Crystal record: Ta2NbCr3N6 (P-6)

This crystal was modelled from TaVN2 (P-6; itself made from TaN by substitution) by replacing 33.3% of the Ta by Nb in an ordered pattern, then replacing V by Cr.

How was it computed?
Structure relaxed by PBEsol in the program GPAW. Also run on that structure: SCAN (VASP). Relaxed separately: the machine-learned potential MACE-MPA-0 and PBE (VASP).

Computing times, on virtual CPUs of a shared server
Method | k-points | One run
PBEsol (GPAW) | 7×7×5 | 2.2 min on 6 CPUs
PBE (VASP) | 7×7×5 | not given
SCAN (VASP) | 7×7×5 | not given
MACE-MPA-0 | n/a | under 1 s on 1 CPU
One run is the wall time to compute the 12-atom cell from scratch, at fixed geometry with those k-points, plus any analysis of its bands, orbitals and charges, which differs between methods.

The density of states is a broadened average over interpolated bands, and can be 20% or more from the value at the Fermi level itself. The properties listed below are for a state with no moment on Cr.

Where are the atoms?
data_Ta2NbCr3N6
_symmetry_space_group_name_H-M 'P-6'
_symmetry_Int_Tables_number 174
_cell_length_a 5.017
_cell_length_b 5.017
_cell_length_c 5.602
_cell_angle_alpha 90
_cell_angle_beta 90
_cell_angle_gamma 120
loop_
_atom_site_label
_atom_site_fract_x
_atom_site_fract_y
_atom_site_fract_z
N1 0.3729 0.0057 0.2456
Cr1 0 0 0.3116
Cr2 0.6667 0.3333 0
Nb1 0.3333 0.6667 0
Ta1 0.3333 0.6667 0.5
Ta2 0.6667 0.3333 0.5

What does the calculation predict?
Property | Method and value
Formation energy (eV/atom) | MACE-MPA-0 gives −0.727, PBE gives −0.744
Volume per atom (Å³) | PBEsol gives 10.18, MACE-MPA-0 gives 10.31, PBE gives 10.56
Bulk modulus (GPa) | MACE-MPA-0 gives 216
Density of states within 0.4 eV of E_F (states/eV per atom) | PBEsol gives 0.45, SCAN gives 0.41, PBE gives 0.43

It has no band gap in PBEsol, and the states at the Fermi level are mainly Cr d.

What is known of its stability?
At 0 K, MACE-MPA-0 finds no imaginary vibration in a supercell of 48 atoms.